Crystal record: AlRu2B2 (P4/mbm)

This crystal was modelled from MgRu2B2 (P4/mbm) by replacing Mg by Al.

The geometry is from r2SCAN (500 eV cutoff) under symmetry constraints. Values from the hybrid HSE06, PBEsol and the machine-learned potential MACE-MPA-0 follow a separate relaxation.

Computing times, on virtual CPUs of a shared AMD EPYC server
Method | k-points | One run
r2SCAN | 6×6×12 | 46 s on 1 CPU
PBEsol | 6×6×12 | 26 s on 1 CPU
r2SCAN+SOC | 6×6×12 | 74 s on 1 CPU
HSE03 | 6×6×11 | 48 s on 6 CPUs
HSE06 | 6×6×11 | 48 s on 6 CPUs
MACE-MPA-0 | n/a | under 1 s on 1 CPU
One run is the wall time to compute the 10-atom cell from scratch, at fixed geometry with those k-points, plus any analysis of its bands, orbitals and charges, which differs between methods.

HSE06 tends to make a metal's bands too wide and its moments too large, so a GGA is often nearer to measurement. The density of states is a broadened average over interpolated bands, and can be 20% or more from the value at the Fermi level itself.

Property | Method and value
Formation energy (eV/atom) | r2SCAN gives −0.356, HSE06 gives −0.451, PBEsol gives −0.359, MACE-MPA-0 gives −0.406
Volume per atom (Å³) | r2SCAN gives 10.22, HSE06 gives 10.10, PBEsol gives 10.14, MACE-MPA-0 gives 10.12
Bulk modulus (GPa) | PBEsol gives 286, MACE-MPA-0 gives 348
Density of states at E_F (states/eV per atom) | r2SCAN gives 0.40, HSE06 gives 0.25, PBEsol gives 0.39
Shear modulus (GPa) | PBEsol gives 64, MACE-MPA-0 gives 113
Highest phonon at Γ (cm⁻¹) | PBEsol gives 615, MACE-MPA-0 gives 643

It has no band gap in r2SCAN, and the states at the Fermi level are mainly Ru d. It has none in HSE03 or HSE06 either.

At 0 K, r2SCAN finds no imaginary vibration in a supercell of 200 atoms.

data_AlRu2B2
_symmetry_space_group_name_H-M 'P4/mbm'
_symmetry_Int_Tables_number 127
_cell_length_a 6.033
_cell_length_b 6.033
_cell_length_c 2.808
_cell_angle_alpha 90
_cell_angle_beta 90
_cell_angle_gamma 90
loop_
_atom_site_label
_atom_site_fract_x
_atom_site_fract_y
_atom_site_fract_z
B1 0.1184 0.3816 0
Al1 0 0 0
Ru1 0.3325 0.1675 0.5